NaScS2O8 (P-3m1)

This crystal was modelled from RbScS2O8 (P-3m1) by replacing Rb by Na.

How was it computed?
The geometry is from r2SCAN (our DFT code, 500 eV cutoff) under symmetry constraints. Single-point runs followed with the hybrid HSE06 (VASP). Values from PBEsol (VASP) follow a separate relaxation.

Computing times, on virtual CPUs of a shared AMD EPYC server
Method | k-points | One run
r2SCAN (our DFT code) | 6×6×3 | 21 s on 1 CPU
PBEsol (VASP) | 6×6×3 | not given
TASK (VASP) | 6×6×3 | not given
HSE06 (VASP) | 3×3×2 | not given
PBE0-1/3+SOC (our DFT code) | 3×3×2 | 2.1 min on 2 CPUs
HSE06+BSE (VASP) | 6×6×3 | not given
One run is the wall time to compute the 12-atom cell from scratch, at fixed geometry with those k-points, plus any analysis of its bands, orbitals and charges, which differs between methods. The time of a method with +BSE in its name includes its semilocal bands and screening, but not the run whose gap it borrows.

A machine-learned potential finds that this structure, once disturbed, distorts and gains at least 14 meV per atom. The formation energy's elemental references include the S8 molecule.

What does the calculation predict?
Method | Band gap (eV) | Formation energy (eV/atom) | Volume per atom (Å³) | Long-wavelength refractive index
r2SCAN | 4.60 | −2.151 | 13.03 | 1.64
HSE06 | 6.06 | n/a | n/a | n/a
PBEsol | 4.05 | −2.099 | 13.18 | 1.69

In r2SCAN the valence edge is mainly O p; the conduction edge is mainly Sc d. PBE0-1/3 typically makes a semiconductor's gap 1.1 eV too wide. The hybrid PBE0-1/3+SOC in our DFT code disagrees on the band gap, giving 7.76 eV. Excitons were added by the Bethe-Salpeter equation (HSE06+BSE, in VASP), on PBEsol bands moved rigidly to the gap of HSE06. In tests, such excitons' binding energies lay up to 35% above those of published calculations. The ions are held still. In a polar crystal their screening weakens the real binding, at times severalfold if it is well under 1 eV. The equation's k-mesh and limited bands can put its refractive index 5% off, or 10% near the absorption edge. HSE06's gap is often 1 to 3 eV too narrow in a wide-gap crystal, and about 1 eV in a thin film, which puts the excitons too low by as much, and an index up to 15% too high. In HSE06+BSE, the lowest direct exciton's binding energy is 1.31 eV, the lowest bright exciton's energy is 5.10 eV and the mean refractive index at 589 nm is 1.74. The binding energy counts from the smallest direct gap, and that exciton is dark or weak.

What is known of its stability?
At 0 K, r2SCAN finds it unstable, with imaginary vibration at the zone centre (down to 29i cm⁻¹), though LDA in our DFT code finds no imaginary vibration at the zone centre.

Where are the atoms?
data_NaScS2O8
_symmetry_space_group_name_H-M 'P-3m1'
_symmetry_Int_Tables_number 164
_cell_length_a 5.211
_cell_length_b 5.211
_cell_length_c 6.647
_cell_angle_alpha 90
_cell_angle_beta 90
_cell_angle_gamma 120
loop_
_atom_site_label
_atom_site_fract_x
_atom_site_fract_y
_atom_site_fract_z
O1 0.3333 0.6667 0.0094
O2 0.1794 0.3589 0.3059
S1 0.3333 0.6667 0.2258
Sc1 0 0 0.5
Na1 0 0 0